Relaxed structures: Mg2PbSiPAs3

In Mg2PbSiPAs3, a fraction x of the Mg atoms was replaced by Cd. Every composition used one cell of 8 atoms with 2 of these sites, and the atoms and the lattice relaxed.

Mg2PbSiPAs3 (P1), relaxed in r2SCAN (our DFT code):
8
Lattice="6.4448 -3.0088 -0.0501 6.4312 2.9791 -0.0438 -2.6785 0.0116 5.3135" pbc="T T T"
Mg 10.936 -0.016 0.643
As 2.649 -1.271 1.413
Pb 7.033 0.044 1.953
P 4.905 1.423 2.692
Si 3.189 0.079 3.269
As 1.356 1.376 3.98
Mg -0.769 0.007 4.576
As 3.714 -1.372 5.055

Mg2PbSiPAs3 (P1), relaxed in LAK (VASP):
8
Lattice="6.5467 -3.0264 -0.0205 6.5327 2.996 -0.0136 -2.6959 0.0124 5.3442" pbc="T T T"
Mg 11.108 -0.02 0.711
As 2.709 -1.26 1.425
Pb 7.16 0.043 1.999
P 4.984 1.442 2.746
Si 3.261 0.089 3.311
As 1.393 1.373 4.039
Mg -0.762 0.002 4.599
As 3.794 -1.396 5.1

MgCdPbSiPAs3 (P1), relaxed in PBEsol (our DFT code):
8
Lattice="6.4094 -3.0203 -0.0723 6.3974 2.9938 -0.0722 -2.6849 0.0054 5.3284" pbc="T T T"
Mg 10.878 -0.02 0.62
As 2.639 -1.287 1.409
Pb 6.994 0.044 1.923
P 4.869 1.415 2.659
Si 3.158 0.079 3.26
As 1.348 1.403 3.983
Cd -0.788 0.002 4.567
As 3.644 -1.381 5.051

MgCdPbSiPAs3 (P1), relaxed in LAK (VASP):
8
Lattice="6.5823 -3.0562 -0.0339 6.5693 3.0278 -0.0287 -2.7223 0.0104 5.3978" pbc="T T T"
Mg 11.169 -0.021 0.697
As 2.732 -1.308 1.476
Pb 7.195 0.044 2
P 4.995 1.425 2.716
Si 3.273 0.091 3.332
As 1.433 1.423 4.056
Cd -0.778 0.001 4.642
As 3.76 -1.38 5.154

Cd2PbSiPAs3 (P1), relaxed in PBEsol (our DFT code):
8
Lattice="6.5033 -3.003 -0.0086 6.4896 2.9731 0.0012 -2.6671 0.0148 5.2987" pbc="T T T"
Cd 11.034 -0.021 0.736
As 2.676 -1.261 1.433
Pb 7.118 0.046 1.998
P 4.978 1.41 2.723
Si 3.241 0.084 3.296
As 1.396 1.388 3.991
Cd -0.751 0.003 4.551
As 3.78 -1.364 5.092
